Relaxed structures: Fe7Co

In Fe7Co, every Co atom was replaced by Mn, Ni, Pd or Pt. Each began in the structure of Fe7Co, and the atoms and the lattice relaxed within its symmetry.

Fe7Mn (Cmmm), spin-polarized, relaxed in PBE (VASP):
{"group": "Cmmm", "cell": {"a": 2.818, "b": 3.993, "c": 16.063}, "sites": [["Fe", "2d", 0, 0, 0.5], ["Fe", "4k", 0, 0, 0.2492], ["Fe", "4l", 0, 0.5, 0.1239], ["Fe", "4l", 0, 0.5, 0.3748], ["Mn", "2a", 0, 0, 0]]}

Fe7Pt (Cmmm), held on the lattice of Fe7Co, spin-polarized, relaxed in PBE (VASP):
{"group": "Cmmm", "cell": {"a": 2.832, "b": 4.015, "c": 16.045}, "sites": [["Fe", "2d", 0, 0, 0.5], ["Fe", "4k", 0, 0, 0.2584], ["Fe", "4l", 0, 0.5, 0.137], ["Fe", "4l", 0, 0.5, 0.3796], ["Pt", "2a", 0, 0, 0]]}
